Computed properties of PdAu2Al6 (Immm)

The starting structure is a calculated one from the Alexandria database (agm005766014).

Our DFT code relaxed the cell in r2SCAN, with our DFT code's soft PAW datasets, plane waves to 500 eV, Gaussian smearing of 0.1 eV. A copy was also relaxed with PBEsol (our DFT code) and the machine-learned potential PET-OMat-S.

Computing times, on virtual CPUs of a shared AMD EPYC server
Method | k-points | One run
r2SCAN (our DFT code) | 7×7×7 | 56 s on 1 CPU
r2SCAN (VASP) | 7×7×7 | not given
PBEsol (our DFT code) | 7×7×7 | 36 s on 1 CPU
r2SCAN+SOC (our DFT code) | 7×7×7 | 46 s on 2 CPUs
HSE06 (our DFT code) | 7×7×7 | 63 s on 6 CPUs
PET-OMat-S | n/a | under 1 s on 1 CPU
One run is the wall time to compute the 9-atom cell from scratch, at fixed geometry with those k-points, plus any analysis of its bands, orbitals and charges, which differs between methods.

The density of states is a broadened average over interpolated bands, and can be 20% or more from the value at the Fermi level itself.

Orthorhombic, Immm (No. 71), with a = 4.234 Å, b = 5.977 Å, c = 12.666 Å
Al 4h (1/2, 0.240, 0), 8l (0, 0.246, 0.1633)
Pd 2a (0, 0, 0)
Au 4i (0, 0, 0.3335)

Property | Method and value
Formation energy (eV/atom) | r2SCAN gives −0.542, PBEsol gives −0.514, PET-OMat-S gives −0.509
Volume per atom (Å³) | r2SCAN gives 17.81, PBEsol gives 17.72, PET-OMat-S gives 18.19
Bulk modulus (GPa) | PBEsol gives 116, PET-OMat-S gives 104
Density of states at E_F (states/eV per atom) | r2SCAN gives 0.31, PBEsol gives 0.32
Highest phonon at Γ (cm⁻¹) | PBEsol gives 313, PET-OMat-S gives 283

It has no band gap in r2SCAN. It has none in HSE06 either.

At 0 K, PBEsol finds no imaginary vibration at the zone centre.